La8Ag2Al (C2/m)

The starting structure is a calculated one from the Alexandria database (agm003530263).

Method
r2SCAN: meta-GGA DFT (our DFT code), gave the structure
HSE06: hybrid DFT (our DFT code), at the r2SCAN geometry
PBEsol: plane-wave DFT (our DFT code), relaxed for itself
PET-OMAD-S: machine-learned potential, relaxed for itself

Computing times, on virtual CPUs of a shared AMD EPYC server
Method | k-points | One run
r2SCAN (our DFT code) | 6×4×6 | 1.8 min on 2 CPUs
r2SCAN (VASP) | 6×4×6 | not given
PBEsol (our DFT code) | 6×4×6 | 1.9 min on 1 CPU
r2SCAN+SOC (our DFT code) | 6×4×6 | 2.3 min on 4 CPUs
HSE06 (our DFT code) | 6×4×6 | 1.8 min on 8 CPUs
PET-OMAD-S | n/a | under 1 s on 1 CPU
One run is the wall time to compute the 11-atom cell from scratch, at fixed geometry with those k-points, plus any analysis of its bands, orbitals and charges, which differs between methods.

HSE06 tends to make a metal's bands too wide and its moments too large, so a GGA is often nearer to measurement. The density of states is a broadened average over interpolated bands, and can be 20% or more from the value at the Fermi level itself.

Properties
Property | r2SCAN | HSE06 | PBEsol | PET-OMAD-S
Formation energy (eV/atom) | −0.174 | n/a | −0.135 | −0.259
Volume per atom (Å³) | 32.01 | n/a | 29.94 | 29.54
Bulk modulus (GPa) | n/a | n/a | 40 | 38
Density of states within 0.4 eV of E_F (states/eV per atom) | 1.01 | 0.81 | 1.13 | n/a
Shear modulus (GPa) | n/a | n/a | 11 | 10
Debye temperature from elasticity (K) | n/a | n/a | 136 | 129

It has no band gap in r2SCAN, and the states at the Fermi level are mainly La d. It has none in HSE06 either. r2SCAN-L in the program VASP has no result, as it failed a test of convergence.

Stability
At 0 K, PBEsol finds no imaginary vibration at the zone centre.

Structure
The crystal is monoclinic (C2/m). Its primitive cell in POSCAR format:
La8Ag2Al
1.0
0 5.2916 0
-2.7393 0 7.0168
9.4824 -2.6458 0.0038
Al Ag La
1 2 8
Direct
0 0 0
0.3257 0.2908 0.6515
0.6743 0.7092 0.3485
0.0857 0.4644 0.1713
0.9143 0.5356 0.8287
0.171 0.9885 0.342
0.829 0.0115 0.658
0.3091 0.6809 0.6181
0.6909 0.3191 0.3819
0.4784 0.2273 0.9567
0.5216 0.7727 0.0433